Relaxed structures: Hf2TiSnS8

In Hf2TiSnS8, a fraction x of the S atoms was replaced by Te. Every composition used one cell of 12 atoms with 8 of these sites, and the atoms and the lattice relaxed.

Hf2TiSnS8 (P2/m), relaxed in r2SCAN+D3(BJ) (VASP):
{"group": "P2/m", "cell": {"a": 8.477, "b": 3.579, "c": 8.62, "beta": 93.42}, "sites": [["Hf", "2m", 0.2478, 0, 0.2329], ["S", "2m", 0.2116, 0, 0.5316], ["S", "2m", 0.3045, 0, 0.9531], ["S", "2n", 0.0389, 0.5, 0.2021], ["S", "2n", 0.4563, 0.5, 0.2764], ["Sn", "1f", 0, 0.5, 0.5], ["Ti", "1e", 0.5, 0.5, 0]]}

Hf2TiSnS8 (P2/m), relaxed in rev-vdW-DF2 (VASP):
{"group": "P2/m", "cell": {"a": 8.447, "b": 3.58, "c": 8.606, "beta": 93.83}, "sites": [["Hf", "2m", 0.2477, 0, 0.2303], ["S", "2m", 0.216, 0, 0.532], ["S", "2m", 0.3031, 0, 0.9496], ["S", "2n", 0.0367, 0.5, 0.1981], ["S", "2n", 0.4584, 0.5, 0.2777], ["Sn", "1f", 0, 0.5, 0.5], ["Ti", "1e", 0.5, 0.5, 0]]}

Hf2TiSnTe2S6 (Pm), relaxed in rev-vdW-DF2 (VASP):
{"group": "Pm", "cell": {"a": 9.026, "b": 3.553, "c": 9.094, "beta": 93.42}, "sites": [["Hf", "1a", 0.2566, 0, 0.248], ["Hf", "1a", 0.7511, 0, 0.7853], ["S", "1a", 0.2293, 0, 0.5262], ["S", "1a", 0.6888, 0, 0.0507], ["S", "1b", 0.0608, 0.5, 0.2069], ["S", "1b", 0.4576, 0.5, 0.2633], ["S", "1b", 0.5494, 0.5, 0.74], ["S", "1b", 0.9448, 0.5, 0.7976], ["Sn", "1b", 0.021, 0.5, 0.496], ["Te", "1a", 0.2748, 0, 0.9281], ["Te", "1a", 0.7528, 0, 0.4564], ["Ti", "1b", 0.5128, 0.5, 0.0015]]}

Hf2TiSnTe5S3 (Pm), relaxed in rev-vdW-DF2 (VASP):
{"group": "Pm", "cell": {"a": 9.088, "b": 3.732, "c": 9.641, "beta": 90.74}, "sites": [["Hf", "1a", 0.253, 0, 0.2289], ["Hf", "1a", 0.7427, 0, 0.7872], ["S", "1a", 0.2193, 0, 0.4952], ["S", "1a", 0.3218, 0, 0.9783], ["S", "1a", 0.6814, 0, 0.0331], ["Sn", "1b", 0.0177, 0.5, 0.4952], ["Te", "1a", 0.7698, 0, 0.4805], ["Te", "1b", 0.0173, 0.5, 0.1809], ["Te", "1b", 0.4826, 0.5, 0.2935], ["Te", "1b", 0.5129, 0.5, 0.7155], ["Te", "1b", 0.9839, 0.5, 0.8061], ["Ti", "1b", 0.4976, 0.5, 0.0054]]}

Hf2TiSnTe6S2 (P2/m), relaxed in rev-vdW-DF2 (VASP):
{"group": "P2/m", "cell": {"a": 9.336, "b": 3.799, "c": 9.723, "beta": 90.46}, "sites": [["Hf", "2m", 0.2533, 0, 0.2088], ["S", "2m", 0.3268, 0, 0.9673], ["Sn", "1f", 0, 0.5, 0.5], ["Te", "2m", 0.2372, 0, 0.5157], ["Te", "2n", 0.0253, 0.5, 0.1856], ["Te", "2n", 0.474, 0.5, 0.2832], ["Ti", "1e", 0.5, 0.5, 0]]}

Hf2TiSnTe8 (P2/m), relaxed in rev-vdW-DF2 (VASP):
{"group": "P2/m", "cell": {"a": 9.617, "b": 3.91, "c": 9.621, "beta": 93.1}, "sites": [["Hf", "2m", 0.2542, 0, 0.2322], ["Sn", "1f", 0, 0.5, 0.5], ["Te", "2m", 0.2338, 0, 0.5306], ["Te", "2m", 0.2972, 0, 0.9397], ["Te", "2n", 0.0411, 0.5, 0.1845], ["Te", "2n", 0.4719, 0.5, 0.2877], ["Ti", "1e", 0.5, 0.5, 0]]}
